Relaxed structures: InGa2As2Bi

In InGa2As2Bi, one Bi atom in 4 was replaced by Sn or Te. All runs used one cell of 24 atoms, in which the atoms and the lattice relaxed.

Sn substituting for Bi in InGa2As2Bi (P3m1), 1 in 4, relaxed in PBE (GPAW):
{"group": "P3m1", "cell": {"a": 8.504, "c": 10.881}, "sites": [["As", "1b", "1/3", "2/3", 0.7348], ["As", "1c", "2/3", "1/3", 0.4283], ["As", "3d", 0.1668, 0.3335, 0.4273], ["As", "3d", 0.3325, 0.1662, 0.7272], ["Bi", "3d", 0.5057, 0.0113, 0.1012], ["Ga", "1a", 0, 0, 0.3574], ["Ga", "1c", "2/3", "1/3", 0.6599], ["Ga", "3d", 0.0002, 0.5001, 0.3583], ["Ga", "3d", 0.1681, 0.3362, 0.6586], ["In", "1b", "1/3", "2/3", 0.9816], ["In", "3d", 0.3144, 0.1572, 0.9697], ["Sn", "1a", 0, 0, 0.1114]]}

Te substituting for Bi in InGa2As2Bi (P3m1), 1 in 4, relaxed in PBE (GPAW):
{"group": "P3m1", "cell": {"a": 8.602, "c": 10.821}, "sites": [["As", "1b", "1/3", "2/3", 0.7187], ["As", "1c", "2/3", "1/3", 0.4295], ["As", "3d", 0.1663, 0.3325, 0.4255], ["As", "3d", 0.3319, 0.166, 0.7311], ["Bi", "3d", 0.012, 0.506, 0.103], ["Ga", "1a", 0, 0, 0.3592], ["Ga", "1c", "2/3", "1/3", 0.6625], ["Ga", "3d", 0.1647, 0.3295, 0.6584], ["Ga", "3d", 0.5005, 0.001, 0.3614], ["In", "1b", "1/3", "2/3", 0.9616], ["In", "3d", 0.3445, 0.1722, 0.9777], ["Te", "1a", 0, 0, 0.0971]]}
